Cubic RuNiCoGa from first principles

This crystal was built from RuFeCoGa (F-43m) by replacing Fe by Ni.

Method
The geometry is from r2SCAN (our DFT code, 500 eV cutoff) under symmetry constraints. Values from the hybrid HSE06 (our DFT code) and PBEsol (VASP) follow a separate relaxation.

Computing times, on virtual CPUs of a shared AMD EPYC server
Method | k-points | One run
r2SCAN (our DFT code) | 10×10×10 | 38 s on 1 CPU
r2SCAN (GPAW) | 10×10×10 | not given
PBEsol (VASP) | 10×10×10 | not given
r2SCAN+rVV10 (our DFT code) | 10×10×10 | 35 s on 1 CPU
r2SCAN-L (VASP) | 10×10×10 | not given
HISS (our DFT code) | 8×8×8 | 69 s on 4 CPUs
HSE06 (our DFT code) | 8×8×8 | 57 s on 4 CPUs
RPA@PBEsol (VASP) | n/a | not given
PBEsol+DMFT (w2dynamics) | 18×18×18 | not given
One run is the wall time to compute the 4-atom cell from scratch, at fixed geometry with those k-points, plus any analysis of its bands, orbitals and charges, which differs between methods. The RPA's time for a cell covers about twenty starts of its program, on the primitive cell and several k-meshes, which count as one run. DMFT's k-points and times are for primitive cells, which can have fewer atoms, and one run covers its bands and all the iterations of its loop.

r2SCAN tends to overstate a metal's moments. The Fermi velocity is from interpolated bands, which at times puts it 10 to 20% too low. HSE06 tends to make a metal's bands too wide and its moments too large, so a GGA is often nearer to measurement. The density of states is a broadened average over interpolated bands, and can be 20% or more from the value at the Fermi level itself. Bulk RuNiCoGa was computed with parallel spins. At its relaxed geometry under PBEsol, one antiparallel start ends about 25 meV per magnetic atom higher, and no other order was tried. That test may not hold for r2SCAN, which finds much larger moments.

Structure
Cubic, F-43m (No. 216), with a = 5.802 Å
Ni 4a (0, 0, 0)
Co 4d (1/4, 1/4, 3/4)
Ga 4b (0, 0, 1/2)
Ru 4c (1/4, 1/4, 1/4)

Properties
Formation energy (eV/atom): r2SCAN gives −0.059, HSE06 gives −0.186, PBEsol gives −0.048
Spin moment per atom (μB): r2SCAN gives 0.70, HSE06 gives 0.74, PBEsol gives 0.51
Volume per atom (Å³): r2SCAN gives 12.21, HSE06 gives 12.52, PBEsol gives 11.95
Density of states at E_F (states/eV per atom): r2SCAN gives 0.65, HSE06 gives 0.52, PBEsol gives 1.02
Mean Fermi velocity (10⁵ m/s): r2SCAN gives 2.8, PBEsol gives 1.9

It has no band gap in r2SCAN, and the states at the Fermi level are mainly Co d and Ru d. It has none in HISS or HSE06 either. Dynamical mean-field theory (PBEsol+DMFT in w2dynamics; U = 7.3 eV and J = 0.88 eV on Co d; U = 8.5 eV and J = 0.93 eV on Ni d; U = 4.7 eV and J = 0.62 eV on Ru d) describes the paramagnet at 600 K. Such results depend on U and J. The paramagnet is a Fermi liquid. It has a mass enhancement of 1.7 and no large unscreened d moment.

Stability
At 0 K, the machine-learned potential MACE-MPA-0 finds it unstable, with imaginary vibration in a supercell of 32 atoms (down to 45i cm⁻¹). The RPA's numerical error is about 5 meV per atom in a crystal with a clear gap and 15 in one without (40 in a magnetic metal), or at times three times that, so it doesn't resolve smaller differences. Its formation energies count from magnetic elements whose own energies can be 0.1 to 0.2 eV per atom off. In RPA@PBEsol (VASP), at the r2SCAN geometry and so with some strain energy, this crystal's formation energy from the elements is −0.071 eV/atom.